Computed properties of NaGaSi (P4/nmm)

NaGaSi was modelled from NaAlSi (P4/nmm) by replacing Al by Ga.

r2SCAN: meta-GGA DFT (VASP), gave the structure
MACE-MPA-0: machine-learned potential, relaxed for itself

Computing times, on virtual CPUs of a shared Intel Xeon server
Method | k-points | One run
r2SCAN (VASP) | 9×9×5 | not given
r2SCAN (GPAW) | 9×9×5 | 85 s on 4 CPUs
r2SCAN+rVV10 (VASP) | 9×9×5 | not given
MACE-MPA-0 | n/a | under 1 s on 1 CPU
One run is the wall time to compute the 6-atom cell from scratch, at fixed geometry with those k-points, plus any analysis of its bands, orbitals and charges, which differs between methods.

The density of states is a broadened average over interpolated bands, and can be 20% or more from the value at the Fermi level itself.

Tetragonal, P4/nmm (No. 129, origin choice 1), with a = 4.128 Å, c = 7.268 Å
Na 2c (0, 1/2, 0.357)
Ga 2a (0, 0, 0)
Si 2c (1/2, 0, 0.211)

Method | Formation energy (eV/atom) | Volume per atom (Å³) | Bulk modulus (GPa) | Density of states at E_F (states/eV per atom)
r2SCAN | −0.074 | 20.64 | n/a | 0.13
MACE-MPA-0 | −0.035 | 20.92 | 30 | n/a

It has no band gap in r2SCAN, and the states at the Fermi level are mainly Si p and Ga s. With 12×12×7 k-points in place of 9×9×5, r2SCAN gives a density of states at E_F of 0.19 states/eV per atom.

At 0 K, MACE-MPA-0 finds no imaginary vibration in a supercell of 24 atoms.